Relaxed structures: CuInSi2O6

In CuInSi2O6, every In atom was replaced by Al, Sc or Ga. Each began in the structure of CuInSi2O6, and the atoms and the lattice relaxed within its symmetry.

CuAlSi2O6 (R32), unstable to distortion according to a learned potential, relaxed in PBEsol:
{"group": "R32", "cell": {"a": 4.816, "c": 12.354}, "sites": [["Al", "3a", 0, 0, 0], ["Cu", "3b", 0, 0, 0.5], ["O", "9d", 0, 0.6256, 0], ["O", "9e", 0, 0.4065, 0.5], ["Si", "6c", 0, 0, 0.246]]}

CuAlSi2O6 (R32), unstable to distortion according to a learned potential, relaxed in HSE06:
{"group": "R32", "cell": {"a": 4.8, "c": 12.333}, "sites": [["Al", "3b", 0, 0, 0.5], ["Cu", "3a", 0, 0, 0], ["O", "9d", 0, 0.4118, 0], ["O", "9e", 0, 0.6259, 0.5], ["Si", "6c", 0, 0, 0.2543]]}

CuScSi2O6 (R32), unstable to distortion according to a learned potential, relaxed in PBEsol:
{"group": "R32", "cell": {"a": 4.932, "c": 12.136}, "sites": [["Cu", "3a", 0, 0, 0], ["O", "9d", 0, 0.4157, 0], ["O", "9e", 0, 0.5882, 0.5], ["Sc", "3b", 0, 0, 0.5], ["Si", "6c", 0, 0, 0.2505]]}

CuScSi2O6 (R32), unstable to distortion according to a learned potential, relaxed in HSE06:
{"group": "R32", "cell": {"a": 4.927, "c": 12.115}, "sites": [["Cu", "3a", 0, 0, 0], ["O", "9d", 0, 0.4231, 0], ["O", "9e", 0, 0.5859, 0.5], ["Sc", "3b", 0, 0, 0.5], ["Si", "6c", 0, 0, 0.2508]]}

CuGaSi2O6 (R32), unstable to distortion according to a learned potential, relaxed in PBEsol:
{"group": "R32", "cell": {"a": 4.848, "c": 12.399}, "sites": [["Cu", "3a", 0, 0, 0], ["Ga", "3b", 0, 0, 0.5], ["O", "9d", 0, 0.407, 0], ["O", "9e", 0, 0.6154, 0.5], ["Si", "6c", 0, 0, 0.255]]}

CuGaSi2O6 (R32), unstable to distortion according to a learned potential, relaxed in HSE06:
{"group": "R32", "cell": {"a": 4.833, "c": 12.38}, "sites": [["Cu", "3b", 0, 0, 0.5], ["Ga", "3a", 0, 0, 0], ["O", "9d", 0, 0.6159, 0], ["O", "9e", 0, 0.413, 0.5], ["Si", "6c", 0, 0, 0.2448]]}
